Relaxed structures: Sc4ZrCu

One point defect at a time was put into Sc4ZrCu: Sc-on-Cu antisite; Cu interstitial; N interstitial. The perfect cell has 24 atoms. Its lattice was held, and the atoms relaxed.

Sc4ZrCu (P4/mmm), relaxed in r2SCAN+rVV10:
{"group": "P4/mmm", "cell": {"a": 3.194, "c": 12.89}, "sites": [["Cu", "1d", 0.5, 0.5, 0.5], ["Sc", "2g", 0, 0, 0.3744], ["Sc", "2h", 0.5, 0.5, 0.1755], ["Zr", "1a", 0, 0, 0]]}

A neutral Sc-on-Cu antisite in Sc4ZrCu (P4/mmm), 24-atom cell, relaxed in r2SCAN:
{"group": "I4/mmm", "cell": {"a": 6.412, "c": 25.87}, "sites": [["Cu", "2b", 0, 0, 0.5], ["Cu", "4c", 0, 0.5, 0], ["Sc", "2a", 0, 0, 0], ["Sc", "4e", 0, 0, 0.1601], ["Sc", "4e", 0, 0, 0.3357], ["Sc", "8g", 0, 0.5, 0.1643], ["Sc", "16m", 0.2382, 0.2382, 0.4323], ["Zr", "8f", 0.25, 0.25, 0.25]]}

A neutral Sc-on-Cu antisite in Sc4ZrCu (P4/mmm), 24-atom cell, relaxed in PBEsol:
{"group": "I4/mmm", "cell": {"a": 6.336, "c": 25.253}, "sites": [["Cu", "2b", 0, 0, 0.5], ["Cu", "4c", 0, 0.5, 0], ["Sc", "2a", 0, 0, 0], ["Sc", "4e", 0, 0, 0.1608], ["Sc", "4e", 0, 0, 0.3355], ["Sc", "8g", 0, 0.5, 0.1643], ["Sc", "16m", 0.2392, 0.2392, 0.4313], ["Zr", "8f", 0.25, 0.25, 0.25]]}

A neutral Sc-on-Cu antisite in Sc4ZrCu (P4/mmm), 24-atom cell, relaxed in r2SCAN+rVV10:
{"group": "I4/mmm", "cell": {"a": 6.389, "c": 25.78}, "sites": [["Cu", "2b", 0, 0, 0.5], ["Cu", "4c", 0, 0.5, 0], ["Sc", "2a", 0, 0, 0], ["Sc", "4e", 0, 0, 0.16], ["Sc", "4e", 0, 0, 0.3358], ["Sc", "8g", 0, 0.5, 0.1642], ["Sc", "16m", 0.2383, 0.2383, 0.4323], ["Zr", "8f", 0.25, 0.25, 0.25]]}

A neutral Cu interstitial in Sc4ZrCu (P4/mmm), 24-atom cell, relaxed in r2SCAN:
{"group": "I4mm", "cell": {"a": 6.412, "c": 25.87}, "sites": [["Cu", "2a", 0, 0, 0.6222], ["Cu", "8c", 0.2189, 0.2189, 0.2504], ["Sc", "2a", 0, 0, 0.1823], ["Sc", "2a", 0, 0, 0.3184], ["Sc", "2a", 0, 0, 0.7151], ["Sc", "2a", 0, 0, 0.8222], ["Sc", "4b", 0, 0.5, 0.1813], ["Sc", "4b", 0, 0.5, 0.3068], ["Sc", "8c", 0.2429, 0.2429, 0.0827], ["Sc", "8c", 0.2481, 0.2481, 0.4109], ["Zr", "2a", 0, 0, 0.4963], ["Zr", "2a", 0, 0, 0.9914], ["Zr", "4b", 0, 0.5, 0.4963]]}

A neutral Cu interstitial in Sc4ZrCu (P4/mmm), 24-atom cell, relaxed in PBEsol:
{"group": "I4mm", "cell": {"a": 6.336, "c": 25.253}, "sites": [["Cu", "2a", 0, 0, 0.6218], ["Cu", "8c", 0.2181, 0.2181, 0.2502], ["Sc", "2a", 0, 0, 0.1797], ["Sc", "2a", 0, 0, 0.3205], ["Sc", "2a", 0, 0, 0.7162], ["Sc", "2a", 0, 0, 0.824], ["Sc", "4b", 0, 0.5, 0.1801], ["Sc", "4b", 0, 0.5, 0.3084], ["Sc", "8c", 0.2417, 0.2417, 0.0818], ["Sc", "8c", 0.2481, 0.2481, 0.411], ["Zr", "2a", 0, 0, 0.4965], ["Zr", "2a", 0, 0, 0.9915], ["Zr", "4b", 0, 0.5, 0.4965]]}

A neutral Cu interstitial in Sc4ZrCu (P4/mmm), 24-atom cell, relaxed in r2SCAN+rVV10:
{"group": "I4mm", "cell": {"a": 6.389, "c": 25.78}, "sites": [["Cu", "2a", 0, 0, 0.6222], ["Cu", "8c", 0.2189, 0.2189, 0.2504], ["Sc", "2a", 0, 0, 0.182], ["Sc", "2a", 0, 0, 0.3187], ["Sc", "2a", 0, 0, 0.7151], ["Sc", "2a", 0, 0, 0.8221], ["Sc", "4b", 0, 0.5, 0.1812], ["Sc", "4b", 0, 0.5, 0.307], ["Sc", "8c", 0.2426, 0.2426, 0.0827], ["Sc", "8c", 0.2482, 0.2482, 0.4107], ["Zr", "2a", 0, 0, 0.4963], ["Zr", "2a", 0, 0, 0.9915], ["Zr", "4b", 0, 0.5, 0.4964]]}

A neutral N interstitial in Sc4ZrCu (P4/mmm), 24-atom cell, relaxed in r2SCAN:
{"group": "I4mm", "cell": {"a": 6.412, "c": 25.87}, "sites": [["Cu", "8c", 0.2459, 0.2459, 0.749], ["N", "2a", 0, 0, 0.5956], ["Sc", "2a", 0, 0, 0.1863], ["Sc", "2a", 0, 0, 0.3095], ["Sc", "2a", 0, 0, 0.6792], ["Sc", "2a", 0, 0, 0.811], ["Sc", "4b", 0, 0.5, 0.1911], ["Sc", "4b", 0, 0.5, 0.3148], ["Sc", "8c", 0.2436, 0.2436, 0.5895], ["Sc", "8c", 0.2491, 0.2491, 0.9121], ["Zr", "2a", 0, 0, 0.5057], ["Zr", "2a", 0, 0, 0.9993], ["Zr", "4b", 0, 0.5, 0.496]]}

A neutral N interstitial in Sc4ZrCu (P4/mmm), 24-atom cell, relaxed in PBEsol:
{"group": "I4mm", "cell": {"a": 6.336, "c": 25.253}, "sites": [["Cu", "8c", 0.2462, 0.2462, 0.7493], ["N", "2a", 0, 0, 0.5948], ["Sc", "2a", 0, 0, 0.1859], ["Sc", "2a", 0, 0, 0.3119], ["Sc", "2a", 0, 0, 0.6793], ["Sc", "2a", 0, 0, 0.8133], ["Sc", "4b", 0, 0.5, 0.1895], ["Sc", "4b", 0, 0.5, 0.3155], ["Sc", "8c", 0.2444, 0.2444, 0.5889], ["Sc", "8c", 0.2492, 0.2492, 0.9121], ["Zr", "2a", 0, 0, 0.5043], ["Zr", "2a", 0, 0, 0.9993], ["Zr", "4b", 0, 0.5, 0.4963]]}

A neutral N interstitial in Sc4ZrCu (P4/mmm), 24-atom cell, relaxed in r2SCAN+rVV10:
{"group": "I4mm", "cell": {"a": 6.389, "c": 25.78}, "sites": [["Cu", "8c", 0.2454, 0.2454, 0.749], ["N", "2a", 0, 0, 0.5957], ["Sc", "2a", 0, 0, 0.1862], ["Sc", "2a", 0, 0, 0.3096], ["Sc", "2a", 0, 0, 0.6794], ["Sc", "2a", 0, 0, 0.8113], ["Sc", "4b", 0, 0.5, 0.1909], ["Sc", "4b", 0, 0.5, 0.3149], ["Sc", "8c", 0.2441, 0.2441, 0.5895], ["Sc", "8c", 0.2494, 0.2494, 0.9119], ["Zr", "2a", 0, 0, 0.5055], ["Zr", "2a", 0, 0, 0.9995], ["Zr", "4b", 0, 0.5, 0.496]]}
